Tl2AlGaSSe3 (P3m1)

Tl2AlGaSSe3 was derived from In2Ga2SSe3 (P3m1; itself made from InSe by substitution) by making a 1 + 1 superlattice of Ga and Al (0001) planes, then replacing In by Tl.

Method
PBE+D3(BJ): plane-wave DFT (VASP), gave the structure

Computing times, on virtual CPUs of a shared server
Method | k-points | One run
PBE+D3(BJ) (VASP) | 12×12×3 | 3.8 min on 1 CPU
One run is the wall time to compute the 8-atom cell from scratch, at fixed geometry with those k-points, plus any analysis of its bands, orbitals and charges, which differs between methods.

Spin-orbit coupling is left out of the properties listed below, though the crystal holds Tl. The formation energy's elemental references include the S8 molecule.

Properties
Property | PBE+D3(BJ)
Band gap (eV) | 0.05
Formation energy (eV/atom) | −0.355
Volume per atom (Å³) | 26.34

The PBE+D3(BJ) gap is so narrow that the bands may be crossed or inverted. The hybrid HSE06@PBE in the program GPAW has no result, as it needs a gap in the underlying bands, and they have none.

Structure
The crystal is trigonal (P3m1). Its primitive cell in JSON:
{"lattice_angstrom": [[3.3567, 1.938, 0.0], [-3.3567, 1.938, 0.0], [0.0, 0.0, 16.1939]], "species": ["S", "Al", "Ga", "Se", "Se", "Se", "Tl", "Tl"], "fractional": [[0.6667, 0.3333, 0.1001], [0.6667, 0.3333, 0.6646], [0.3333, 0.6667, 0.1572], [0.6667, 0.3333, 0.4127], [0.3333, 0.6667, 0.9198], [0.3333, 0.6667, 0.5982], [0.3333, 0.6667, 0.3202], [0.6667, 0.3333, 0.8273]]}